Relaxed structures: Sc3Ga5BAl3N12

Biaxial strain was applied to Sc3Ga5BAl3N12 in the (10-10) plane. Positive strain is tensile. Indices refer to the conventional cell of the ordered crystal (P31m). The atoms and the rest of the lattice relaxed, so that the only stress is the imposed one.

Sc3Ga5BAl3N12 (P31m), -1% biaxial strain in the (10-10) plane, relaxed in r2SCAN:
{"group": "Cm", "cell": {"a": 5.463, "b": 9.631, "c": 10.206, "beta": 90.0}, "sites": [["Al", "2a", 0.1699, 0.5, 0.4925], ["Al", "4b", 0.1646, 0.1649, 0.4925], ["B", "2a", 0.4991, 0.5, 0.2703], ["Ga", "2a", 0.0003, 0, 0.7384], ["Ga", "4b", 0.0004, 0.3333, 0.7388], ["Ga", "4b", 0.0008, 0.3334, 0.2605], ["N", "2a", 0.0009, 0, 0.9244], ["N", "2a", 0.0016, 0, 0.428], ["N", "2a", 0.1663, 0.5, 0.6777], ["N", "2a", 0.2149, 0.5, 0.2136], ["N", "4b", 0.0015, 0.3334, 0.9299], ["N", "4b", 0.0019, 0.3333, 0.4476], ["N", "4b", 0.1425, 0.1426, 0.213], ["N", "4b", 0.1639, 0.1658, 0.6777], ["Sc", "2a", 0.1706, 0.5, 0.0052], ["Sc", "4b", 0.1627, 0.1639, 0.0048]]}

Sc3Ga5BAl3N12 (P31m), -1% biaxial strain in the (10-10) plane, relaxed in PBEsol:
{"group": "Cm", "cell": {"a": 5.457, "b": 9.623, "c": 10.185, "beta": 90.0}, "sites": [["Al", "2a", 0.1703, 0.5, 0.492], ["Al", "4b", 0.1644, 0.1647, 0.492], ["B", "2a", 0.4996, 0.5, 0.2695], ["Ga", "2a", 0.0003, 0, 0.7389], ["Ga", "4b", 0.0004, 0.3333, 0.7394], ["Ga", "4b", 0.0008, 0.3334, 0.2594], ["N", "2a", 0.0009, 0, 0.9254], ["N", "2a", 0.0018, 0, 0.4272], ["N", "2a", 0.1661, 0.5, 0.6781], ["N", "2a", 0.2164, 0.5, 0.2132], ["N", "4b", 0.0014, 0.3334, 0.931], ["N", "4b", 0.0021, 0.3333, 0.4472], ["N", "4b", 0.1415, 0.1416, 0.2127], ["N", "4b", 0.1639, 0.1659, 0.6782], ["Sc", "2a", 0.1705, 0.5, 0.0057], ["Sc", "4b", 0.1626, 0.1639, 0.0052]]}

Sc3Ga5BAl3N12 (P31m), -2% biaxial strain in the (10-10) plane, relaxed in r2SCAN:
{"group": "Cm", "cell": {"a": 5.408, "b": 9.713, "c": 10.103, "beta": 90.0}, "sites": [["Al", "2a", 0.1694, 0.5, 0.4919], ["Al", "4b", 0.1643, 0.165, 0.4919], ["B", "2a", 0.4985, 0.5, 0.2707], ["Ga", "2a", 0.0006, 0, 0.7379], ["Ga", "4b", 0.0008, 0.3334, 0.7385], ["Ga", "4b", 0.0017, 0.3335, 0.2596], ["N", "2a", 0.002, 0, 0.9248], ["N", "2a", 0.0035, 0, 0.4286], ["N", "2a", 0.1639, 0.5, 0.678], ["N", "2a", 0.2145, 0.5, 0.2144], ["N", "4b", 0.0032, 0.3335, 0.9306], ["N", "4b", 0.0042, 0.3332, 0.4479], ["N", "4b", 0.1422, 0.1426, 0.2133], ["N", "4b", 0.1618, 0.1658, 0.6782], ["Sc", "2a", 0.1692, 0.5, 0.0053], ["Sc", "4b", 0.1611, 0.1639, 0.0043]]}

Sc3Ga5BAl3N12 (P31m), -2% biaxial strain in the (10-10) plane, relaxed in PBEsol:
{"group": "Cm", "cell": {"a": 5.402, "b": 9.708, "c": 10.083, "beta": 90.0}, "sites": [["Al", "2a", 0.1698, 0.5, 0.4913], ["Al", "4b", 0.1642, 0.1648, 0.4914], ["B", "2a", 0.4993, 0.5, 0.2698], ["Ga", "2a", 0.0005, 0, 0.7383], ["Ga", "4b", 0.0008, 0.3334, 0.739], ["Ga", "4b", 0.0018, 0.3334, 0.2584], ["N", "2a", 0.0019, 0, 0.9257], ["N", "2a", 0.0039, 0, 0.428], ["N", "2a", 0.1635, 0.5, 0.6785], ["N", "2a", 0.2159, 0.5, 0.214], ["N", "4b", 0.0031, 0.3335, 0.9317], ["N", "4b", 0.0045, 0.3332, 0.4474], ["N", "4b", 0.1412, 0.1415, 0.2131], ["N", "4b", 0.1617, 0.1659, 0.6786], ["Sc", "2a", 0.169, 0.5, 0.0057], ["Sc", "4b", 0.1609, 0.1638, 0.0047]]}

Sc3Ga5BAl3N12 (P31m), -3% biaxial strain in the (10-10) plane, relaxed in r2SCAN:
{"group": "Cm", "cell": {"a": 5.353, "b": 9.805, "c": 10.0, "beta": 90.0}, "sites": [["Al", "2a", 0.1688, 0.5, 0.4911], ["Al", "4b", 0.164, 0.165, 0.4913], ["B", "2a", 0.4979, 0.5, 0.271], ["Ga", "2a", 0.0009, 0, 0.7372], ["Ga", "4b", 0.0013, 0.3334, 0.7381], ["Ga", "4b", 0.0026, 0.3335, 0.2586], ["N", "2a", 0.0035, 0, 0.9252], ["N", "2a", 0.0058, 0, 0.4294], ["N", "2a", 0.1611, 0.5, 0.6784], ["N", "2a", 0.2136, 0.5, 0.2154], ["N", "4b", 0.0053, 0.3336, 0.9314], ["N", "4b", 0.0067, 0.3331, 0.4482], ["N", "4b", 0.1415, 0.1426, 0.2137], ["N", "4b", 0.1594, 0.1659, 0.6787], ["Sc", "2a", 0.1678, 0.5, 0.0053], ["Sc", "4b", 0.1595, 0.1638, 0.0036]]}

Sc3Ga5BAl3N12 (P31m), -3% biaxial strain in the (10-10) plane, relaxed in PBEsol:
{"group": "Cm", "cell": {"a": 5.347, "b": 9.803, "c": 9.98, "beta": 90.0}, "sites": [["Al", "2a", 0.1692, 0.5, 0.4905], ["Al", "4b", 0.1639, 0.1649, 0.4907], ["B", "2a", 0.4991, 0.5, 0.2702], ["Ga", "2a", 0.0008, 0, 0.7375], ["Ga", "4b", 0.0012, 0.3334, 0.7387], ["Ga", "4b", 0.0028, 0.3335, 0.2574], ["N", "2a", 0.0033, 0, 0.9261], ["N", "2a", 0.0065, 0, 0.4288], ["N", "2a", 0.1605, 0.5, 0.6788], ["N", "2a", 0.215, 0.5, 0.215], ["N", "4b", 0.0051, 0.3336, 0.9326], ["N", "4b", 0.0073, 0.3331, 0.4477], ["N", "4b", 0.1405, 0.1415, 0.2134], ["N", "4b", 0.1591, 0.166, 0.6792], ["Sc", "2a", 0.1674, 0.5, 0.0057], ["Sc", "4b", 0.1592, 0.1637, 0.0041]]}

Sc3Ga5BAl3N12 (P31m), -3% biaxial strain in the (10-10) plane, other dimensions held, relaxed in r2SCAN:
{"group": "Cm", "cell": {"a": 5.353, "b": 9.558, "c": 10.0, "beta": 90.0}, "sites": [["Al", "2a", 0.1696, 0.5, 0.4916], ["Al", "4b", 0.1643, 0.1649, 0.4917], ["B", "2a", 0.4993, 0.5, 0.2707], ["Ga", "2a", 0.0005, 0, 0.7375], ["Ga", "4b", 0.0008, 0.3334, 0.7384], ["Ga", "4b", 0.0018, 0.3333, 0.259], ["N", "2a", 0.0016, 0, 0.9244], ["N", "2a", 0.0033, 0, 0.429], ["N", "2a", 0.1641, 0.5, 0.6777], ["N", "2a", 0.2143, 0.5, 0.2148], ["N", "4b", 0.0027, 0.3335, 0.9303], ["N", "4b", 0.0037, 0.3332, 0.4477], ["N", "4b", 0.1419, 0.1424, 0.2139], ["N", "4b", 0.1624, 0.166, 0.6779], ["Sc", "2a", 0.1694, 0.5, 0.0061], ["Sc", "4b", 0.1614, 0.1639, 0.0052]]}

Sc3Ga5BAl3N12 (P31m), -3% biaxial strain in the (10-10) plane, other dimensions held, relaxed in PBEsol:
{"group": "Cm", "cell": {"a": 5.347, "b": 9.548, "c": 9.98, "beta": 90.0}, "sites": [["Al", "2a", 0.17, 0.5, 0.4911], ["Al", "4b", 0.1643, 0.1647, 0.4912], ["B", "2a", 0.4998, 0.5, 0.27], ["Ga", "2a", 0.0005, 0, 0.7379], ["Ga", "4b", 0.0008, 0.3334, 0.7389], ["Ga", "4b", 0.0019, 0.3333, 0.2578], ["N", "2a", 0.0014, 0, 0.9253], ["N", "2a", 0.0036, 0, 0.4283], ["N", "2a", 0.1638, 0.5, 0.6782], ["N", "2a", 0.2157, 0.5, 0.2145], ["N", "4b", 0.0025, 0.3335, 0.9313], ["N", "4b", 0.004, 0.3332, 0.4471], ["N", "4b", 0.1411, 0.1415, 0.2137], ["N", "4b", 0.1623, 0.1661, 0.6784], ["Sc", "2a", 0.1692, 0.5, 0.0066], ["Sc", "4b", 0.1613, 0.1639, 0.0057]]}
